Relaxed structures: Co4GeSi3

In Co4GeSi3, one Co atom in 16 (next to 6 Co, 1 Ge and 6 Si) was replaced by Ni, Cu or Zn. All runs used one cell of 32 atoms, in which the atoms and the lattice relaxed.

Ni substituting for Co (next to 6 Co, 1 Ge and 6 Si) in Co4GeSi3 (R3), 1 in 16, relaxed in r2SCAN (VASP):
{"group": "R3", "cell": {"a": 12.512, "c": 7.726}, "sites": [["Co", "9b", 0.0471, 0.202, 0.45], ["Co", "9b", 0.0474, 0.7025, 0.4489], ["Co", "9b", 0.1314, 0.0116, 0.117], ["Co", "9b", 0.1578, 0.4548, 0.4495], ["Co", "9b", 0.166, 0.3335, 0.9812], ["Ge", "3a", 0, 0, 0.3433], ["Ge", "9b", 0.0008, 0.5001, 0.3434], ["Ni", "3a", 0, 0, 0.65], ["Si", "9b", 0.0213, 0.3874, 0.8863], ["Si", "9b", 0.022, 0.886, 0.8898], ["Si", "9b", 0.0322, 0.8117, 0.2192], ["Si", "9b", 0.1871, 0.7218, 0.217]]}

Cu substituting for Co (next to 6 Co, 1 Ge and 6 Si) in Co4GeSi3 (R3), 1 in 16, relaxed in r2SCAN (VASP):
{"group": "R3", "cell": {"a": 12.529, "c": 7.757}, "sites": [["Co", "9b", 0.0473, 0.7019, 0.4479], ["Co", "9b", 0.0478, 0.2015, 0.45], ["Co", "9b", 0.1328, 0.0125, 0.1173], ["Co", "9b", 0.1608, 0.4567, 0.4486], ["Co", "9b", 0.1652, 0.3336, 0.9807], ["Cu", "3a", 0, 0, 0.6532], ["Ge", "3a", 0, 0, 0.3417], ["Ge", "9b", 0.002, 0.5006, 0.3428], ["Si", "9b", 0.0207, 0.3869, 0.886], ["Si", "9b", 0.0223, 0.8836, 0.8954], ["Si", "9b", 0.032, 0.8119, 0.2193], ["Si", "9b", 0.1854, 0.7237, 0.2136]]}

Zn substituting for Co (next to 6 Co, 1 Ge and 6 Si) in Co4GeSi3 (R3), 1 in 16, spin-polarized, relaxed in r2SCAN (VASP):
{"group": "R3", "cell": {"a": 12.567, "c": 7.781}, "sites": [["Co", "9b", 0.047, 0.7009, 0.4474], ["Co", "9b", 0.0483, 0.2007, 0.4502], ["Co", "9b", 0.1339, 0.013, 0.1172], ["Co", "9b", 0.164, 0.4593, 0.4476], ["Co", "9b", 0.1642, 0.3341, 0.9799], ["Ge", "3a", 0, 0, 0.3378], ["Ge", "9b", 0.0029, 0.5007, 0.3421], ["Si", "9b", 0.02, 0.3867, 0.8857], ["Si", "9b", 0.0224, 0.8802, 0.9014], ["Si", "9b", 0.0316, 0.8121, 0.2199], ["Si", "9b", 0.1831, 0.7255, 0.2106], ["Zn", "3a", 0, 0, 0.6561]]}
